Relaxed structures: AuGa2

In AuGa2, a fraction x of the Ga atoms was replaced by Al. Every composition used one cell of 12 atoms with 8 of these sites, and the atoms and the lattice relaxed.

AuAlGa (F-43m), relaxed in PBEsol (VASP):
{"group": "F-43m", "cell": {"a": 6.018}, "sites": [["Al", "4c", 0.25, 0.25, 0.25], ["Au", "4a", 0, 0, 0], ["Ga", "4d", 0.25, 0.25, 0.75]]}
